Relaxed structures: SiGeO4

In SiGeO4, a fraction x of the Ge atoms was replaced by W. Every composition used one cell of 12 atoms with 2 of these sites, and the atoms and the lattice relaxed.

SiWO4 (P-4m2), relaxed in rev-vdW-DF2 (VASP):
{"group": "P-4m2", "cell": {"a": 2.947, "c": 8.444}, "sites": [["O", "2g", 0, 0.5, 0.4062], ["O", "2g", 0, 0.5, 0.8546], ["Si", "1c", 0.5, 0.5, 0.5], ["W", "1a", 0, 0, 0]]}
